Crystal record: CoRuCu (P3m1)

CoRuCu was derived from CoNiCu (P3m1; itself made from Ni by substitution) by replacing Ni by Ru.

We optimised the atoms and lattice with plane-wave PBE in VASP, keeping the symmetry. For comparison we relaxed it with the machine-learned potential PET-OMat-S.

Computing times, on virtual CPUs of a shared server
Method | k-points | One run
PBE (VASP) | 16×16×6 | 3.6 min on 2 CPUs
PET-OMat-S | n/a | under 1 s on 1 CPU
One run is the wall time to compute the 3-atom cell from scratch, at fixed geometry with those k-points, plus any analysis of its bands, orbitals and charges, which differs between methods.

The density of states is a broadened average over interpolated bands, and can be 20% or more from the value at the Fermi level itself. The Fermi velocity is from interpolated bands, which at times puts it 10 to 20% too low. The spins were started parallel, and another order may lie lower.

Property | Method and value
Formation energy (eV/atom) | PBE gives 0.208, PET-OMat-S gives 0.209
Spin moment per atom (μB) | PBE gives 0.54
Volume per atom (Å³) | PBE gives 12.48, PET-OMat-S gives 12.42
Bulk modulus (GPa) | PET-OMat-S gives 180
Density of states at E_F (states/eV per atom) | PBE gives 1.27
Mean Fermi velocity (10⁵ m/s) | PBE gives 2.8

It has no band gap in PBE, and the states at the Fermi level are mainly Co d and Ru d.

At 0 K, PET-OMat-S finds no imaginary vibration in a supercell of 48 atoms. In PBE it is unstable against its elements.

The crystal is trigonal (P3m1). Its primitive cell in extended XYZ format, in Å:
3
Lattice="1.3073 2.2643 0 1.3073 -2.2643 0 0 0 -6.3263" pbc="T T T"
Co 1.307 -0.755 -2.132
Ru 1.307 0.755 -4.142
Cu 0 0 -0.053